Hexagonal Ga2AlB3N6 from first principles

The starting structure is that of BN (P6_3/mmc), with 1/3 of the B replaced by Ga and 1/6 of the B replaced by Al in one ordered arrangement.

How was it computed?
The geometry is from HSE06+D3 (VASP, 520 eV cutoff) under symmetry constraints. Values from r2SCAN+D3(BJ) (VASP) follow a separate relaxation.

Computing times, on virtual CPUs of a shared Intel Xeon server
Method | k-points | One run
HSE06+D3 (VASP) | 4×4×3 | 3.3 min on 16 CPUs
r2SCAN+D3(BJ) (VASP) | 6×6×4 | 3.1 min on 1 CPU
SCAN (VASP) | 6×6×4 | 5.2 min on 1 CPU
M06 (VASP) | 3×3×2 | 3.2 min on 4 CPUs
One run is the wall time to compute the 12-atom cell from scratch, at fixed geometry with those k-points, plus any analysis of its bands, orbitals and charges, which differs between methods. Semilocal runs correct the energies, forces and stresses of HSE06+D3 (VASP) for a coarse k-mesh, and a single run's time leaves them out.

A machine-learned potential finds that this structure, once disturbed, distorts and gains at least 574 meV per atom. HSE06+D3 (VASP): In tests on layered crystals, this functional mostly had a layer's own lattice within 1%, but put the layers 2 to 3% too far apart. The HSE06+D3 k-mesh is coarse, which can put its gap about 0.05 eV off. A review of the runs doubts the harmonic-mean electron mass from SCAN (VASP), as the result may owe much to the strain of another method's geometry.

Where are the atoms?
The crystal is hexagonal (P-62m). Its primitive cell in POSCAR format:
Ga2AlB3N6
1.0
5.0107 0 0
-2.5053 4.3394 0
0 0 7.3153
B N Al Ga
3 6 1 2
Direct
0.3333 0.6667 0.5
0.6667 0.3333 0.5
0 0 0.5
0.6666 0.6666 0.5
0.6729 0 0
0 0.3334 0.5
0 0.6729 0
0.3334 0 0.5
0.3271 0.3271 0
0 0 0
0.3333 0.6667 0
0.6667 0.3333 0

What is known of its stability?
At 0 K, the machine-learned potential PET-OMat-S+D3(BJ) finds it unstable, with imaginary vibration at the zone centre (down to 312i cm⁻¹).

What does the calculation predict?
Property | Method and value
Band gap (eV) | HSE06+D3 gives 3.33, r2SCAN+D3(BJ) gives 2.20
Formation energy (eV/atom) | r2SCAN+D3(BJ) gives −0.189
Volume per atom (Å³) | HSE06+D3 gives 13.25, r2SCAN+D3(BJ) gives 12.49
Harmonic-mean electron mass (m_e) | HSE06+D3 gives 0.885, r2SCAN+D3(BJ) gives 0.674

In HSE06+D3 the gap is direct; the valence edge is mainly N p; the conduction edge is mainly B p. M06 typically makes a semiconductor's gap 0.5 eV too wide. The hybrid M06 in the program VASP disagrees on the band gap, giving 4.20 eV.